Relaxed structures: UBC

Films of UBC with (100) faces were cut to different thicknesses. Each has the bulk's composition, and bare surfaces. Indices refer to the conventional cell of the ordered crystal (Cmcm). The in-plane lattice was held at the bulk's, and all atoms relaxed.

The (100) surface of UBC (Cmcm), 3.6 Å film, relaxed in r2SCAN:
12
Lattice="3.2912 0 0 0 11.9145 0 0 0 14.7975" pbc="T T F"
U 2.468 1.675 6.586
U 0.823 10.24 6.586
C 2.468 3.949 6.758
B 2.468 5.538 6.81
B 0.823 6.376 6.81
C 0.823 7.966 6.758
B 0.823 0.419 7.987
C 0.823 2.008 8.039
C 2.468 9.906 8.039
B 2.468 11.495 7.987
U 0.823 4.283 8.212
U 2.468 7.632 8.212

The (100) surface of UBC (Cmcm), 3.6 Å film, relaxed in PBEsol:
12
Lattice="3.245 0 0 0 11.8449 0 0 0 14.7975" pbc="T T F"
U 2.434 1.653 6.6
U 0.811 10.192 6.6
C 2.434 3.907 6.737
C 0.811 7.938 6.737
B 2.434 5.505 6.78
B 0.811 6.339 6.78
B 0.811 0.417 8.017
B 2.434 11.428 8.017
C 0.811 2.015 8.06
C 2.434 9.83 8.06
U 0.811 4.27 8.198
U 2.434 7.575 8.198

The (100) surface of UBC (Cmcm), 5.4 Å film, relaxed in r2SCAN:
18
Lattice="3.2912 0 0 0 11.9145 0 0 0 16.595" pbc="T T F"
U 2.468 1.738 6.628
B 2.468 5.514 6.622
B 0.823 6.4 6.622
U 0.823 10.177 6.628
C 2.468 3.926 6.677
C 0.823 7.988 6.677
B 0.823 0.382 8.298
C 0.823 1.974 8.298
U 0.823 4.369 8.298
U 2.468 7.546 8.298
C 2.468 9.94 8.298
B 2.468 11.532 8.298
C 2.468 3.926 9.918
C 0.823 7.988 9.918
U 2.468 1.738 9.967
B 2.468 5.514 9.973
B 0.823 6.4 9.973
U 0.823 10.177 9.967

The (100) surface of UBC (Cmcm), 5.4 Å film, relaxed in PBEsol:
18
Lattice="3.245 0 0 0 11.8449 0 0 0 16.595" pbc="T T F"
U 2.434 1.701 6.635
B 2.434 5.486 6.633
B 0.811 6.359 6.633
U 0.811 10.144 6.635
C 2.434 3.893 6.688
C 0.811 7.952 6.688
B 0.811 0.383 8.298
C 0.811 1.969 8.298
U 0.811 4.329 8.298
U 2.434 7.516 8.298
C 2.434 9.876 8.298
B 2.434 11.462 8.298
C 2.434 3.893 9.907
C 0.811 7.952 9.907
U 2.434 1.701 9.96
B 2.434 5.486 9.962
B 0.811 6.359 9.962
U 0.811 10.144 9.96

The (100) surface of UBC (Cmcm), 7.2 Å film, relaxed in r2SCAN:
24
Lattice="3.2912 0 0 0 11.9145 0 0 0 18.3925" pbc="T T F"
U 2.468 1.748 6.594
U 0.823 10.167 6.594
C 2.468 3.94 6.699
B 2.468 5.518 6.671
B 0.823 6.396 6.671
C 0.823 7.975 6.699
B 0.823 0.393 8.234
C 0.823 1.98 8.221
C 2.468 9.935 8.221
B 2.468 11.521 8.234
U 0.823 4.356 8.301
U 2.468 7.559 8.301
U 2.468 1.602 10.091
U 0.823 10.313 10.091
C 2.468 3.977 10.171
B 2.468 5.564 10.158
B 0.823 6.351 10.158
C 0.823 7.937 10.171
B 0.823 0.439 11.721
C 0.823 2.018 11.693
C 2.468 9.897 11.693
B 2.468 11.476 11.721
U 0.823 4.21 11.799
U 2.468 7.705 11.799

The (100) surface of UBC (Cmcm), 7.2 Å film, relaxed in PBEsol:
24
Lattice="3.245 0 0 0 11.8449 0 0 0 18.3925" pbc="T T F"
U 2.434 1.711 6.618
U 0.811 10.134 6.618
C 2.434 3.901 6.704
B 2.434 5.489 6.683
B 0.811 6.356 6.683
C 0.811 7.944 6.704
C 0.811 1.977 8.245
C 2.434 9.868 8.245
B 0.811 0.392 8.255
U 0.811 4.322 8.306
U 2.434 7.523 8.306
B 2.434 11.453 8.255
U 2.434 1.6 10.086
C 2.434 3.946 10.147
B 2.434 5.531 10.137
B 0.811 6.314 10.137
C 0.811 7.899 10.147
U 0.811 10.245 10.086
B 0.811 0.433 11.709
C 0.811 2.021 11.688
C 2.434 9.823 11.688
B 2.434 11.411 11.709
U 0.811 4.211 11.775
U 2.434 7.634 11.775

The (100) surface of UBC (Cmcm), 9.0 Å film, relaxed in r2SCAN:
30
Lattice="3.2912 0 0 0 11.9145 0 0 0 20.1901" pbc="T T F"
U 2.468 1.718 6.605
U 0.823 10.197 6.605
C 2.468 3.924 6.674
B 2.468 5.515 6.66
B 0.823 6.4 6.66
C 0.823 7.99 6.674
B 0.823 0.394 8.28
C 0.823 1.977 8.251
U 0.823 4.339 8.262
U 2.468 7.576 8.262
C 2.468 9.938 8.251
B 2.468 11.521 8.28
U 2.468 1.628 10.095
C 2.468 3.969 10.095
B 2.468 5.546 10.095
B 0.823 6.368 10.095
C 0.823 7.945 10.095
U 0.823 10.287 10.095
B 0.823 0.394 11.91
C 0.823 1.977 11.939
U 0.823 4.339 11.928
U 2.468 7.576 11.928
C 2.468 9.938 11.939
B 2.468 11.521 11.91
C 2.468 3.924 13.516
B 2.468 5.515 13.53
B 0.823 6.4 13.53
C 0.823 7.99 13.516
U 2.468 1.718 13.585
U 0.823 10.197 13.585

The (100) surface of UBC (Cmcm), 9.0 Å film, relaxed in PBEsol:
30
Lattice="3.245 0 0 0 11.8449 0 0 0 20.1901" pbc="T T F"
U 2.434 1.69 6.63
U 0.811 10.155 6.63
C 2.434 3.888 6.689
B 2.434 5.486 6.679
B 0.811 6.359 6.679
C 0.811 7.957 6.689
B 0.811 0.392 8.294
C 0.811 1.974 8.272
U 0.811 4.309 8.281
U 2.434 7.536 8.281
C 2.434 9.871 8.272
B 2.434 11.453 8.294
U 2.434 1.619 10.095
C 2.434 3.938 10.095
B 2.434 5.517 10.095
B 0.811 6.328 10.095
C 0.811 7.907 10.095
U 0.811 10.226 10.095
B 0.811 0.392 11.896
C 0.811 1.974 11.918
U 0.811 4.309 11.909
U 2.434 7.536 11.909
C 2.434 9.871 11.918
B 2.434 11.453 11.896
C 2.434 3.888 13.501
B 2.434 5.486 13.511
B 0.811 6.359 13.511
C 0.811 7.957 13.501
U 2.434 1.69 13.561
U 0.811 10.155 13.561
